Monoclinic Sn3Pb3SeSTe4 from first principles

Sn3Pb3SeSTe4 was modelled from Sn3Ge3S2Te4 (Pm; itself made from GeTe by substitution) by replacing Ge by Pb, then making a 1 + 1 superlattice of S and Se (010) planes (on the ordered crystal's own axes).

Method
We optimised the atoms and lattice with plane-wave HSE06 in VASP, keeping the symmetry. For comparison we relaxed it with r2SCAN (VASP), the machine-learned potential PET-OMat-S and PBEsol (VASP).

Computing times, on virtual CPUs of a shared AMD EPYC server
Method | k-points | One run
HSE06 (VASP) | 3×2×1 | 4.5 min on 4 CPUs
PBEsol (VASP) | 6×4×3 | 3.3 min on 2 CPUs
r2SCAN (VASP) | 6×4×3 | 3.7 min on 4 CPUs
mBJ (VASP) | 6×4×3 | 32 min on 1 CPU
HSEsol (VASP) | 3×2×1 | 1.9 min on 6 CPUs
PET-OMat-S | n/a | under 1 s on 1 CPU
One run is the wall time to compute the 12-atom cell from scratch, at fixed geometry with those k-points, plus any analysis of its bands, orbitals and charges, which differs between methods. Semilocal runs correct the energies, forces and stresses of HSE06 (VASP) for a coarse k-mesh, and a single run's time leaves them out.

Spin-orbit coupling is left out of the properties listed below, though the crystal holds Pb and Te. The formation energy's elemental references include the S8 molecule. The HSE06 k-mesh is coarse, which can put its gap about 0.1 eV off.

Properties
Property | HSE06 | r2SCAN | PET-OMat-S | PBEsol
Band gap (eV) | 0.36 | 0.30 | n/a | n/a
Formation energy (eV/atom) | −0.393 | −0.424 | −0.386 | −0.368
Volume per atom (Å³) | 31.68 | 32.05 | 32.43 | 30.22
Bulk modulus (GPa) | n/a | n/a | 32 | n/a
Harmonic-mean electron mass (m_e) | n/a | 0.150 | n/a | n/a

Stability
At 0 K, PET-OMat-S finds no imaginary vibration in a supercell of 24 atoms.

Structure
The crystal is monoclinic (Pm). Its primitive cell in POSCAR format:
Sn3Pb3SeSTe4
1.0
0 0 -4.4336
0.0147 -7.7081 0
-11.1237 -0.0385 0
Se S Pb Sn Te
1 1 3 3 4
Direct
0 0.6371 0.1756
0.5 0.5017 0.5158
0.5 0.4985 0.0024
0.5 0.7972 0.3252
0.5 0.1793 0.6479
0 0.9793 0.9812
0 0.3314 0.3207
0 0.6365 0.6359
0 0.9773 0.4992
0 0.3135 0.8436
0.5 0.1551 0.1813
0.5 0.8252 0.8292